Relaxed structures: LiLa2FeO6

In LiLa2FeO6, one Fe atom in 4 was replaced by Ag or Cd. All runs used one cell of 40 atoms, in which the atoms and the lattice relaxed.

Ag substituting for Fe in LiLa2FeO6 (R-3), 1 in 4, spin-polarized, not the ground state, relaxed in r2SCAN:
{"group": "R-3", "cell": {"a": 10.987, "c": 13.148}, "sites": [["Ag", "3b", 0, 0, 0.5], ["Fe", "9d", 0, 0.5, 0.5], ["La", "6c", 0, 0, 0.252], ["La", "18f", 0.0081, 0.5061, 0.7512], ["Li", "3a", 0, 0, 0], ["Li", "9e", 0, 0.5, 0], ["O", "18f", 0.0051, 0.727, 0.7591], ["O", "18f", 0.0152, 0.2313, 0.7489], ["O", "18f", 0.045, 0.1647, 0.4149], ["O", "18f", 0.0701, 0.8941, 0.9142]]}

Ag substituting for Fe in LiLa2FeO6 (R-3), 1 in 4, spin-polarized, not the ground state, relaxed in PBEsol:
{"group": "R-3", "cell": {"a": 10.917, "c": 13.025}, "sites": [["Ag", "3b", 0, 0, 0.5], ["Fe", "9d", 0, 0.5, 0.5], ["La", "6c", 0, 0, 0.2528], ["La", "18f", 0.0099, 0.5079, 0.7516], ["Li", "3a", 0, 0, 0], ["Li", "9e", 0, 0.5, 0], ["O", "18f", 0.0035, 0.7262, 0.7598], ["O", "18f", 0.0152, 0.2309, 0.7479], ["O", "18f", 0.0423, 0.1646, 0.4143], ["O", "18f", 0.071, 0.8955, 0.9147]]}

Ag substituting for Fe in LiLa2FeO6 (R-3), 1 in 4, spin-polarized, not the ground state, relaxed in r2SCAN+rVV10:
{"group": "R-3", "cell": {"a": 10.933, "c": 13.104}, "sites": [["Ag", "3b", 0, 0, 0.5], ["Fe", "9d", 0, 0.5, 0.5], ["La", "6c", 0, 0, 0.2518], ["La", "18f", 0.0079, 0.5059, 0.7511], ["Li", "3a", 0, 0, 0], ["Li", "9e", 0, 0.5, 0], ["O", "18f", 0.0047, 0.7283, 0.7587], ["O", "18f", 0.0144, 0.2325, 0.7488], ["O", "18f", 0.0469, 0.1654, 0.4149], ["O", "18f", 0.0712, 0.8959, 0.9142]]}

Ag substituting for Fe in LiLa2FeO6 (R-3), 1 in 4, spin-polarized, not the ground state, relaxed in HSE06:
{"group": "R-3", "cell": {"a": 10.981, "c": 13.117}, "sites": [["Ag", "3b", 0, 0, 0.5], ["Fe", "9d", 0, 0.5, 0.5], ["La", "6c", 0, 0, 0.2525], ["La", "18f", 0.0081, 0.5058, 0.7511], ["Li", "3a", 0, 0, 0], ["Li", "9e", 0, 0.5, 0], ["O", "18f", 0.0059, 0.7255, 0.7597], ["O", "18f", 0.0161, 0.2299, 0.7492], ["O", "18f", 0.0432, 0.1629, 0.4154], ["O", "18f", 0.069, 0.8919, 0.9142]]}

Cd substituting for Fe in LiLa2FeO6 (R-3), 1 in 4, spin-polarized, not the ground state, relaxed in r2SCAN (doubtful):
{"group": "R-3", "cell": {"a": 11.05, "c": 13.169}, "sites": [["Cd", "3b", 0, 0, 0.5], ["Fe", "9d", 0, 0.5, 0.5], ["La", "6c", 0, 0, 0.2531], ["La", "18f", 0.0104, 0.5071, 0.7515], ["Li", "3a", 0, 0, 0], ["Li", "9e", 0, 0.5, 0], ["O", "18f", 0.0043, 0.7249, 0.7614], ["O", "18f", 0.0182, 0.2311, 0.7476], ["O", "18f", 0.0412, 0.1695, 0.4113], ["O", "18f", 0.0715, 0.8951, 0.9142]]}

Cd substituting for Fe in LiLa2FeO6 (R-3), 1 in 4, spin-polarized, not the ground state, relaxed in PBEsol:
{"group": "R-3", "cell": {"a": 10.98, "c": 13.044}, "sites": [["Cd", "3b", 0, 0, 0.5], ["Fe", "9d", 0, 0.5, 0.5], ["La", "6c", 0, 0, 0.254], ["La", "18f", 0.0121, 0.509, 0.7519], ["Li", "3a", 0, 0, 0], ["Li", "9e", 0, 0.5, 0], ["O", "18f", 0.0026, 0.7241, 0.7621], ["O", "18f", 0.0183, 0.2308, 0.7466], ["O", "18f", 0.0382, 0.1694, 0.4103], ["O", "18f", 0.0723, 0.8964, 0.9148]]}

Cd substituting for Fe in LiLa2FeO6 (R-3), 1 in 4, spin-polarized, not the ground state, relaxed in r2SCAN+rVV10:
{"group": "R-3", "cell": {"a": 10.999, "c": 13.121}, "sites": [["Cd", "3b", 0, 0, 0.5], ["Fe", "9d", 0, 0.5, 0.5], ["La", "6c", 0, 0, 0.2526], ["La", "18f", 0.0101, 0.507, 0.7516], ["Li", "3a", 0, 0, 0], ["Li", "9e", 0, 0.5, 0], ["O", "18f", 0.0039, 0.726, 0.761], ["O", "18f", 0.0174, 0.2322, 0.7474], ["O", "18f", 0.043, 0.1702, 0.4115], ["O", "18f", 0.0721, 0.8966, 0.9141]]}

Cd substituting for Fe in LiLa2FeO6 (R-3), 1 in 4, spin-polarized, not the ground state, relaxed in HSE06:
{"group": "R-3", "cell": {"a": 11.041, "c": 13.152}, "sites": [["Cd", "3b", 0, 0, 0.5], ["Fe", "9d", 0, 0.5, 0.5], ["La", "6c", 0, 0, 0.2534], ["La", "18f", 0.0108, 0.5075, 0.7515], ["Li", "3a", 0, 0, 0], ["Li", "9e", 0, 0.5, 0], ["O", "18f", 0.0044, 0.7231, 0.7627], ["O", "18f", 0.0195, 0.2297, 0.7476], ["O", "18f", 0.04, 0.1681, 0.4118], ["O", "18f", 0.071, 0.8934, 0.9145]]}
